Relaxed structures: NbBi6O12

In NbBi6O12, every Bi atom was replaced by P, As or Sb. Each began in the structure of NbBi6O12, and the atoms and the lattice relaxed within its symmetry.

NbBi6O12 (R-3), relaxed in PBEsol (VASP):
{"group": "R-3", "cell": {"a": 10.2, "c": 9.425}, "sites": [["Bi", "18f", 0.0473, 0.798, 0.6582], ["Nb", "3a", 0, 0, 0], ["O", "18f", 0.0397, 0.8308, 0.3892], ["O", "18f", 0.041, 0.8606, 0.8841]]}

NbBi6O12 (R-3), relaxed in vdW-DF2 (VASP):
{"group": "R-3", "cell": {"a": 10.556, "c": 9.772}, "sites": [["Bi", "18f", 0.0445, 0.8014, 0.6621], ["Nb", "3a", 0, 0, 0], ["O", "18f", 0.0376, 0.861, 0.8844], ["O", "18f", 0.0379, 0.8309, 0.3878]]}

NbP6O12 (R-3), relaxed in PBEsol (VASP):
{"group": "R-3", "cell": {"a": 10.31, "c": 9.354}, "sites": [["Nb", "3a", 0, 0, 0], ["O", "18f", 0.036, 0.8787, 0.3436], ["O", "18f", 0.0386, 0.8702, 0.8721], ["P", "18f", 0.0421, 0.8583, 0.7009]]}

NbP6O12 (R-3), relaxed in vdW-DF2 (VASP):
{"group": "R-3", "cell": {"a": 10.389, "c": 9.449}, "sites": [["Nb", "3a", 0, 0, 0], ["O", "18f", 0.0327, 0.8748, 0.3463], ["O", "18f", 0.0347, 0.8657, 0.87], ["P", "18f", 0.0382, 0.8533, 0.6981]]}

NbAs6O12 (R-3), relaxed in PBEsol (VASP):
{"group": "R-3", "cell": {"a": 10.032, "c": 9.305}, "sites": [["As", "18f", 0.0437, 0.8362, 0.6862], ["Nb", "3a", 0, 0, 0], ["O", "18f", 0.0368, 0.8603, 0.3605], ["O", "18f", 0.0378, 0.8622, 0.8766]]}

NbAs6O12 (R-3), relaxed in vdW-DF2 (VASP):
{"group": "R-3", "cell": {"a": 10.354, "c": 9.58}, "sites": [["As", "18f", 0.0405, 0.8357, 0.6876], ["Nb", "3a", 0, 0, 0], ["O", "18f", 0.0342, 0.8615, 0.8768], ["O", "18f", 0.0343, 0.8593, 0.3593]]}

NbSb6O12 (R-3), unstable to distortion according to a learned potential, relaxed in PBEsol (VASP):
{"group": "R-3", "cell": {"a": 10.253, "c": 9.3}, "sites": [["Nb", "3a", 0, 0, 0], ["O", "18f", 0.0395, 0.8508, 0.3751], ["O", "18f", 0.0459, 0.8686, 0.8793], ["Sb", "18f", 0.0486, 0.8197, 0.6707]]}

NbSb6O12 (R-3), unstable to distortion according to a learned potential, relaxed in vdW-DF2 (VASP):
{"group": "R-3", "cell": {"a": 10.683, "c": 9.734}, "sites": [["Nb", "3a", 0, 0, 0], ["O", "18f", 0.0371, 0.8529, 0.3703], ["O", "18f", 0.04, 0.8682, 0.8805], ["Sb", "18f", 0.045, 0.8239, 0.6772]]}

NbSb6O12 (R-3), held on the lattice of NbBi6O12, relaxed in r2SCAN (VASP):
{"group": "R-3", "cell": {"a": 10.301, "c": 9.463}, "sites": [["Nb", "3a", 0, 0, 0], ["O", "18f", 0.0392, 0.8554, 0.371], ["O", "18f", 0.046, 0.8708, 0.8788], ["Sb", "18f", 0.0485, 0.8237, 0.6756]]}

NbSb6O12 (R-3), held on the lattice of NbBi6O12, relaxed in PBEsol (VASP):
{"group": "R-3", "cell": {"a": 10.2, "c": 9.425}, "sites": [["Nb", "3a", 0, 0, 0], ["O", "18f", 0.039, 0.8502, 0.3729], ["O", "18f", 0.0456, 0.8679, 0.88], ["Sb", "18f", 0.0479, 0.8187, 0.6736]]}

NbSb6O12 (R-3), held on the lattice of NbBi6O12, relaxed in vdW-DF2 (VASP):
{"group": "R-3", "cell": {"a": 10.556, "c": 9.771}, "sites": [["Nb", "3a", 0, 0, 0], ["O", "18f", 0.037, 0.8513, 0.3699], ["O", "18f", 0.0405, 0.8669, 0.8806], ["Sb", "18f", 0.0451, 0.8213, 0.6776]]}
